Relaxed structures: ZrAuIn

Films of ZrAuIn with (110) faces were cut to different thicknesses. Each has the bulk's composition, and bare surfaces. The in-plane lattice was held at the bulk's, and all atoms relaxed.

The (110) surface of ZrAuIn (F-43m), 6.8 Å film, relaxed in r2SCAN:
9
Lattice="6.4677 0 0 0 4.5734 0 0 0 17.5398" pbc="T T F"
In 0.006 2.287 6.429
Au 4.811 0 6.511
Zr 3.303 2.287 6.575
In 3.197 0 8.77
Zr 6.428 0 8.77
Au 1.623 2.287 8.77
Au 4.811 0 11.029
Zr 3.303 2.287 10.965
In 0.006 2.287 11.111

The (110) surface of ZrAuIn (F-43m), 6.8 Å film, relaxed in PBEsol:
9
Lattice="6.4198 0 0 0 4.5395 0 0 0 17.5398" pbc="T T F"
Au 4.776 0 6.515
In 6.414 2.27 6.463
Zr 3.277 2.27 6.593
In 3.187 0 8.77
Zr 6.387 0 8.77
Au 1.618 2.27 8.77
Zr 3.277 2.27 10.947
Au 4.776 0 11.025
In 6.414 2.27 11.077

The (110) surface of ZrAuIn (F-43m), 11.3 Å film, relaxed in r2SCAN:
15
Lattice="6.4677 0 0 0 4.5734 0 0 0 22.0797" pbc="T T F"
Au 4.773 0 6.526
Zr 3.269 2.287 6.525
In 6.366 2.287 6.479
Zr 0.033 0 8.724
Au 1.65 2.287 8.749
In 3.242 0 8.799
Au 4.899 0 11.04
In 0.035 2.287 11.04
Zr 3.291 2.287 11.04
In 3.242 0 13.281
Au 1.65 2.287 13.33
Zr 0.033 0 13.356
Au 4.773 0 15.553
Zr 3.269 2.287 15.554
In 6.366 2.287 15.601

The (110) surface of ZrAuIn (F-43m), 11.3 Å film, relaxed in PBEsol:
15
Lattice="6.4198 0 0 0 4.5395 0 0 0 22.0797" pbc="T T F"
Au 4.738 0 6.541
In 6.316 2.27 6.525
Zr 3.243 2.27 6.564
Zr 0.031 0 8.741
In 3.223 0 8.813
Au 1.638 2.27 8.765
Au 4.864 0 11.04
In 0.036 2.27 11.04
Zr 3.267 2.27 11.04
Zr 0.031 0 13.339
In 3.223 0 13.267
Au 1.638 2.27 13.315
Au 4.738 0 15.538
Zr 3.243 2.27 15.516
In 6.316 2.27 15.554

The (110) surface of ZrAuIn (F-43m), 15.9 Å film, relaxed in r2SCAN:
21
Lattice="6.4677 0 0 0 4.5734 0 0 0 26.6195" pbc="T T F"
In 6.363 2.287 6.445
Au 4.763 0 6.516
Zr 3.255 2.287 6.508
Zr 0.017 0 8.706
Au 1.631 2.287 8.728
In 3.225 0 8.787
Au 4.884 0 11.028
In 0.026 2.287 11.026
Zr 3.271 2.287 11.022
Zr 0.034 0 13.31
In 3.267 0 13.31
Au 1.654 2.287 13.31
Au 4.884 0 15.591
In 0.026 2.287 15.594
Zr 3.271 2.287 15.597
In 3.225 0 17.832
Zr 0.017 0 17.913
Au 1.631 2.287 17.891
Au 4.763 0 20.104
Zr 3.255 2.287 20.111
In 6.363 2.287 20.174

The (110) surface of ZrAuIn (F-43m), 15.9 Å film, relaxed in PBEsol:
21
Lattice="6.4198 0 0 0 4.5395 0 0 0 26.6195" pbc="T T F"
In 6.309 2.27 6.51
Au 4.726 0 6.552
Zr 3.227 2.27 6.564
Zr 0.016 0 8.743
In 3.207 0 8.819
Au 1.618 2.27 8.762
Au 4.849 0 11.045
In 0.028 2.27 11.046
Zr 3.248 2.27 11.038
Zr 0.036 0 13.31
In 3.246 0 13.31
Au 1.645 2.27 13.31
Au 4.849 0 15.575
In 0.028 2.27 15.574
Zr 3.248 2.27 15.581
In 3.207 0 17.801
Zr 0.016 0 17.876
Au 1.618 2.27 17.858
Au 4.726 0 20.067
Zr 3.227 2.27 20.056
In 6.309 2.27 20.11

The (110) surface of ZrAuIn (F-43m), 20.4 Å film, relaxed in r2SCAN:
27
Lattice="6.4677 0 0 0 4.5734 0 0 0 31.1593" pbc="T T F"
In 6.352 2.287 6.43
Au 4.751 0 6.505
Zr 3.243 2.287 6.494
Zr 0.01 0 8.691
Au 1.623 2.287 8.714
In 3.217 0 8.773
Au 4.876 0 11.013
In 0.019 2.287 11.012
Zr 3.264 2.287 11.006
Zr 0.029 0 13.292
In 3.262 0 13.297
Au 1.648 2.287 13.293
Au 4.882 0 15.58
In 0.03 2.287 15.58
Zr 3.263 2.287 15.58
Zr 0.029 0 17.867
In 3.262 0 17.862
Au 1.648 2.287 17.866
Au 4.876 0 20.146
In 0.019 2.287 20.147
Zr 3.264 2.287 20.153
In 3.217 0 22.386
Au 1.623 2.287 22.446
Zr 0.01 0 22.468
Au 4.751 0 24.655
Zr 3.243 2.287 24.665
In 6.352 2.287 24.73

The (110) surface of ZrAuIn (F-43m), 20.4 Å film, relaxed in PBEsol:
27
Lattice="6.4198 0 0 0 4.5395 0 0 0 31.1593" pbc="T T F"
In 6.303 2.27 6.51
Au 4.717 0 6.554
Zr 3.219 2.27 6.566
Zr 0.006 0 8.744
In 3.197 0 8.821
Au 1.608 2.27 8.763
Au 4.84 0 11.047
In 0.019 2.27 11.047
Zr 3.239 2.27 11.038
Zr 0.029 0 13.309
In 3.239 0 13.314
Au 1.636 2.27 13.31
Au 4.846 0 15.58
In 0.03 2.27 15.58
Zr 3.24 2.27 15.58
In 3.239 0 17.845
Au 1.636 2.27 17.85
Zr 0.029 0 17.85
Au 4.84 0 20.112
In 0.019 2.27 20.113
Zr 3.239 2.27 20.121
In 3.197 0 22.338
Zr 0.006 0 22.416
Au 1.608 2.27 22.397
Au 4.717 0 24.606
Zr 3.219 2.27 24.593
In 6.303 2.27 24.649
